Relaxed structures: Nb2Se3Te

The Se and Te atoms of Nb2Se3Te were arranged in different patterns on the sites that they share. All patterns used one cell of 12 atoms with 8 of these sites, and the atoms and the lattice relaxed.

Nb2Se3Te (P3m1), P3m1 order with 20% unlike pairs, relaxed in PBE+D3(BJ) (GPAW):
{"group": "P3m1", "cell": {"a": 3.465, "c": 12.416}, "sites": [["Nb", "1b", "1/3", "2/3", 0.264], ["Nb", "1b", "1/3", "2/3", 0.7448], ["Se", "1a", 0, 0, 0.3949], ["Se", "1c", "2/3", "1/3", 0.6106], ["Se", "1c", "2/3", "1/3", 0.8776], ["Te", "1a", 0, 0, 0.1081]]}

Nb2Se3Te (P-3m1), P-3m1 order with 5% unlike pairs, relaxed in PBE+D3(BJ) (GPAW):
{"group": "P-3m1", "cell": {"a": 3.471, "c": 24.901}, "sites": [["Nb", "2c", 0, 0, 0.1395], ["Nb", "2c", 0, 0, 0.379], ["Se", "2d", "1/3", "2/3", 0.2048], ["Se", "2d", "1/3", "2/3", 0.5545], ["Se", "2d", "1/3", "2/3", 0.6876], ["Te", "2d", "1/3", "2/3", 0.0624]]}
